Relaxed structures: ScInN2

One point defect at a time was put into ScInN2: N vacancy (next to 2 In and 4 Sc); N vacancy (next to 6 In); In vacancy (site 1 of 2). The perfect cell has 24 atoms. Its lattice was held, and the atoms relaxed.

ScInN2 (Pmmm), relaxed in r2SCAN+rVV10:
{"group": "Pmmm", "cell": {"a": 3.239, "b": 4.574, "c": 9.658}, "sites": [["In", "1a", 0, 0, 0], ["In", "2t", 0.5, 0.5, 0.1719], ["N", "1d", 0.5, 0, 0.5], ["N", "1e", 0, 0.5, 0], ["N", "2r", 0, 0.5, 0.342], ["N", "2s", 0.5, 0, 0.1729], ["Sc", "1h", 0.5, 0.5, 0.5], ["Sc", "2q", 0, 0, 0.3355]]}

A neutral N vacancy (next to 2 In and 4 Sc) in ScInN2 (Pmmm), 24-atom cell, relaxed in r2SCAN:
23
Lattice="-3.2465 4.5845 0 -3.2465 -4.5845 0 3.2465 0 9.6784" pbc="T T T"
In -3.247 -4.568 0.019
In -3.247 -0.016 0.019
N -3.247 2.292 0.056
In -1.624 -2.292 1.649
In -1.623 2.292 1.649
N -4.87 0 1.674
N -1.623 0 1.674
N -3.247 -2.292 3.349
Sc -3.247 -0.032 3.286
Sc 0 0.032 3.286
N -3.247 2.292 3.323
Sc -1.559 -2.292 4.763
Sc -1.687 2.292 4.763
N -1.623 0 4.873
N 1.623 0 4.873
N 0 -2.292 6.336
Sc 0 -0.133 6.454
Sc -3.247 0.133 6.454
In -1.7 -2.292 7.985
N -1.623 0 8.004
N 1.623 0 8.004
In -1.546 2.292 7.985
N 0 -2.292 9.629

A neutral N vacancy (next to 2 In and 4 Sc) in ScInN2 (Pmmm), 24-atom cell, relaxed in PBEsol:
23
Lattice="-3.2333 4.5654 0 -3.2333 -4.5654 0 3.2333 0 9.6369" pbc="T T T"
In -3.233 -4.549 0.017
In -3.233 -0.016 0.017
N -3.233 2.283 0.059
In -1.619 -2.283 1.65
In -1.615 2.283 1.65
N -4.85 0 1.676
N -1.617 0 1.676
Sc -3.233 -0.033 3.277
Sc 0 0.033 3.277
N -3.233 2.283 3.323
N -3.233 -2.283 3.352
Sc -1.553 -2.283 4.744
Sc -1.681 2.283 4.744
N -1.617 0 4.853
N 1.617 0 4.853
N 0 -2.283 6.296
Sc 0 -0.136 6.423
Sc -3.233 0.136 6.423
In -1.698 -2.283 7.938
In -1.535 2.283 7.938
N -1.617 0 7.958
N 1.617 0 7.958
N 0 -2.283 9.577

A neutral N vacancy (next to 2 In and 4 Sc) in ScInN2 (Pmmm), 24-atom cell, relaxed in r2SCAN+rVV10:
23
Lattice="-3.2385 4.574 0 -3.2385 -4.574 0 3.2385 0 9.6575" pbc="T T T"
In -3.239 -4.558 0.019
In -3.239 -0.016 0.019
N -3.239 2.287 0.052
In -1.621 -2.287 1.646
In -1.618 2.287 1.646
N -4.858 0 1.67
N -1.619 0 1.67
N -3.239 -2.287 3.34
Sc -3.239 -0.03 3.278
Sc 0 0.03 3.278
N -3.239 2.287 3.315
Sc -1.558 -2.287 4.756
Sc -1.681 2.287 4.756
N -1.619 0 4.863
N 1.619 0 4.863
N 0 -2.287 6.326
Sc 0 -0.129 6.44
Sc -3.239 0.129 6.44
In -1.695 -2.287 7.967
N -1.619 0 7.988
N 1.619 0 7.988
In -1.543 2.287 7.967
N 0 -2.287 9.607

A neutral N vacancy (next to 6 In) in ScInN2 (Pmmm), 24-atom cell, relaxed in r2SCAN:
{"group": "Fmmm", "cell": {"a": 6.493, "b": 9.169, "c": 19.357}, "sites": [["In", "8h", 0, 0.2494, 0.5], ["In", "16n", 0.2497, 0, 0.4133], ["N", "4b", 0, 0, 0.5], ["N", "8f", 0.25, 0.25, 0.25], ["N", "8i", 0, 0, 0.1701], ["N", "8i", 0, 0, 0.3297], ["N", "16j", 0.25, 0.25, 0.0847], ["Sc", "8d", 0.25, 0, 0.25], ["Sc", "16m", 0, 0.249, 0.3308]]}

A neutral N vacancy (next to 6 In) in ScInN2 (Pmmm), 24-atom cell, relaxed in PBEsol:
{"group": "Fmmm", "cell": {"a": 6.467, "b": 9.131, "c": 19.274}, "sites": [["In", "8h", 0, 0.2498, 0.5], ["In", "16n", 0.2498, 0, 0.0871], ["N", "4b", 0, 0, 0.5], ["N", "8f", 0.25, 0.25, 0.25], ["N", "8i", 0, 0, 0.1707], ["N", "8i", 0, 0, 0.329], ["N", "16j", 0.25, 0.25, 0.0852], ["Sc", "8d", 0.25, 0, 0.25], ["Sc", "16m", 0, 0.2487, 0.3306]]}

A neutral N vacancy (next to 6 In) in ScInN2 (Pmmm), 24-atom cell, relaxed in r2SCAN+rVV10:
{"group": "Fmmm", "cell": {"a": 6.477, "b": 9.148, "c": 19.315}, "sites": [["In", "8h", 0, 0.2498, 0.5], ["In", "16n", 0.2499, 0, 0.4134], ["N", "4b", 0, 0, 0.5], ["N", "8f", 0.25, 0.25, 0.25], ["N", "8i", 0, 0, 0.17], ["N", "8i", 0, 0, 0.3297], ["N", "16j", 0.25, 0.25, 0.0847], ["Sc", "8d", 0.25, 0, 0.25], ["Sc", "16m", 0, 0.2489, 0.3309]]}

A neutral In vacancy (site 1 of 2) in ScInN2 (Pmmm), 24-atom cell, spin-polarized, relaxed in r2SCAN:
23
Lattice="-3.2465 4.5845 0 -3.2465 -4.5845 0 3.2465 0 9.6784" pbc="T T T"
N -3.146 -2.292 0.118
N -3.347 2.292 0.118
In -1.623 2.292 1.6
In -1.623 -2.292 1.733
N -4.87 -0.033 1.661
N -1.623 0.033 1.661
N -3.236 -2.292 3.299
Sc -3.247 0 3.271
Sc 0 0 3.271
N -3.257 2.292 3.299
N -1.623 -4.574 4.818
N -1.623 -0.011 4.818
Sc -1.623 2.292 4.823
Sc -1.623 -2.292 4.962
N 0.056 -2.292 6.279
N -0.056 2.292 6.279
Sc -3.247 0 6.482
Sc 0 0 6.482
N 1.623 -0.119 7.996
N -1.623 0.119 7.996
In -1.623 2.292 7.967
In -3.247 0 9.601
In 0 0 9.601

A neutral In vacancy (site 1 of 2) in ScInN2 (Pmmm), 24-atom cell, spin-polarized, relaxed in PBEsol (doubtful):
23
Lattice="-3.2333 4.5654 0 -3.2333 -4.5654 0 3.2333 0 9.6369" pbc="T T T"
N -3.14 -2.283 0.127
N -3.327 2.283 0.127
In -1.617 2.283 1.578
In -1.617 -2.283 1.719
N -4.85 -0.029 1.673
N -1.617 0.029 1.673
N -3.225 -2.283 3.315
Sc -3.233 0 3.257
Sc 0 0 3.257
N -3.242 2.283 3.315
N -1.617 -4.556 4.798
N -1.617 -0.01 4.798
Sc -1.617 2.283 4.793
Sc -1.617 -2.283 4.929
N 0.055 -2.283 6.24
N -0.055 2.283 6.24
Sc -3.233 0 6.447
Sc 0 0 6.447
N 1.617 -0.113 7.945
N -1.617 0.113 7.945
In -1.617 2.283 7.936
In -3.233 0 9.557
In 0 0 9.557

A neutral In vacancy (site 1 of 2) in ScInN2 (Pmmm), 24-atom cell, spin-polarized, relaxed in r2SCAN+rVV10:
23
Lattice="-3.2385 4.574 0 -3.2385 -4.574 0 3.2385 0 9.6575" pbc="T T T"
N -3.14 -2.287 0.113
N -3.337 2.287 0.113
In -1.619 2.287 1.596
In -1.619 -2.287 1.728
N -4.858 -0.032 1.657
N -1.619 0.032 1.657
N -3.229 -2.287 3.292
Sc -3.239 0 3.263
Sc 0 0 3.263
N -3.248 2.287 3.292
N -1.619 -4.564 4.808
N -1.619 -0.01 4.808
Sc -1.619 2.287 4.813
Sc -1.619 -2.287 4.951
N 0.054 -2.287 6.271
N -0.054 2.287 6.271
Sc -3.239 0 6.469
Sc 0 0 6.469
N 1.619 -0.112 7.979
N -1.619 0.112 7.979
In -1.619 2.287 7.951
In -3.239 0 9.58
In 0 0 9.58
